Crystal record: Nb3Mn2Si (Fd-3m)

The starting structure is that of Nb3Co2Si (Fd-3m), with Co replaced by Mn.

VASP relaxed the atoms and the lattice in PBE, with PBE PAW potentials (Si, Mn_pv, Nb_pv), a 520 eV cutoff, Gaussian smearing of 0.1 eV and 4×4×4 k-points along the computed cell's own vectors. The spins are collinear and spin–orbit coupling is left out, so no moment has an orbital part. An atom's moment is the part within a sphere round it, so the atoms' moments needn't add up to the cell's. In a test, a search of spin orders like the one below ended with antiparallel spins for three in four known antiferromagnets, and with parallel ones for seven in eight ferromagnets.

Computing times, on virtual CPUs of a shared server
Method | k-points | Work | Runs | Total CPU time
PBE (VASP) | 4×4×4 | 1 cell of 24 atoms, relaxed | 5 | 4.3 h
A total includes any relaxation, mostly from another method's geometry, and further runs for band edges, spin states, other properties or references, whose cells and meshes can differ.

The PBE formation energy is against the pure elements, each relaxed by the same method, and has no fitted corrections. In a test on known compounds, such values lay typically 0.05 eV per atom from measured enthalpies, and over 0.18 in one case of ten. It doesn't show whether the crystal is stable against other compounds.

The crystal is cubic (Fd-3m). Its 24-atom cell in fractional coordinates:
a, b, c = 7.959, 7.959, 7.959 Å; α, β, γ = 60°, 60°, 60°
Si 0.625 0.125 0.625
Si 0.625 0.625 0.125
Si 0.125 0.625 0.625
Si 0.625 0.625 0.625
Mn 0.42 0.74 0.42
Mn 0.83 0.83 0.51
Mn 0.51 0.83 0.83
Mn 0.83 0.83 0.83
Mn 0.74 0.42 0.42
Mn 0.42 0.42 0.42
Mn 0.42 0.42 0.74
Mn 0.83 0.51 0.83
Nb 0.4501 0.4501 0.0499
Nb 0.2001 0.7999 0.7999
Nb 0.7999 0.2001 0.2001
Nb 0.2001 0.2001 0.7999
Nb 0.2001 0.7999 0.2001
Nb 0.7999 0.2001 0.7999
Nb 0.0499 0.4501 0.0499
Nb 0.0499 0.4501 0.4501
Nb 0.4501 0.0499 0.0499
Nb 0.4501 0.0499 0.4501
Nb 0.7999 0.7999 0.2001
Nb 0.0499 0.0499 0.4501

Spin moments in μB, in the same order of atoms:
PBE: −0.01 −0.01 −0.01 −0.01 0.49 0.49 0.49 0.49 0.49 0.49 0.49 0.49 −0.10 −0.10 −0.10 −0.10 −0.10 −0.10 −0.10 −0.10 −0.10 −0.10 −0.10 −0.10

Property | Method and value
Net spin moment of the 24-atom cell | PBE gives 2.66 μB
Formation energy | PBE gives −0.324 eV/atom
Volume | PBE gives 14.85 Å³ per atom

In PBE the state given has parallel spins, and no gap or one of under 0.1 eV. Its spins started with sizes of 4 μB on Mn. The crystal was first relaxed from a start with parallel spins, and two other patterns of signs were then tried at that geometry. The first state is the one given. The nearest other had no atom with a moment of 0.1 μB or more, with a net moment of 0.00 μB for this cell, and lay 7 meV per atom of Mn above it. So small a difference leaves the true order open. The relaxation kept the symmetry of the atoms and their starting spins. Any distortions of under 0.02 Å were then averaged out.